Relaxed structures: GeSe

In a sheet of GeSe, a fraction x of the Se atoms was replaced by Te. Every composition used one cell of 8 atoms with 4 of these sites, and the atoms and the in-plane lattice relaxed.

A sheet of Ge4TeSe3, relaxed in PBE (GPAW):
8
Lattice="4.3154 4.0465 0 -4.3154 4.0465 0 0 0 15.634" pbc="T T F"
Se -2.093 3.025 6.481
Se 2.222 3.045 6.481
Ge 0.457 1.012 6.637
Ge 0.478 5.058 6.562
Ge 2.549 2.933 8.98
Ge -1.767 3.137 8.98
Se 0.042 5.058 9.067
Te 0.118 1.012 9.347

A sheet of Ge2TeSe, relaxed in PBE (GPAW):
8
Lattice="4.327 4.1193 0 -4.3438 4.138 0 0 0 15.6906" pbc="T T F"
Te 2.29 3.113 6.288
Se -2.132 3.099 6.555
Ge 0.421 5.273 6.631
Ge 0.402 0.899 6.697
Ge 2.565 2.959 8.993
Ge -1.742 3.213 9.06
Se 0.031 5.159 9.136
Te 0.127 1.053 9.403

A sheet of Ge4Te3Se, relaxed in PBE (GPAW):
8
Lattice="4.3538 4.1815 0 -4.3538 4.1815 0 0 0 15.7473" pbc="T T F"
Te 2.316 3.136 6.293
Se -2.129 3.136 6.547
Ge 0.451 0.911 6.668
Ge 0.451 5.362 6.668
Ge 2.515 3.136 9.003
Ge -1.806 3.136 9.06
Te 0.112 1.055 9.375
Te 0.112 5.217 9.375

A sheet of GeTe, relaxed in PBE (GPAW):
8
Lattice="4.375 4.2254 0 -4.375 4.2254 0 0 0 15.804" pbc="T T F"
Te -2.069 3.169 6.374
Te 2.306 3.169 6.374
Ge 0.39 1.056 6.717
Ge 0.39 5.282 6.717
Ge -1.798 3.169 9.087
Ge 2.577 3.169 9.087
Te 0.118 1.056 9.43
Te 0.118 5.282 9.43
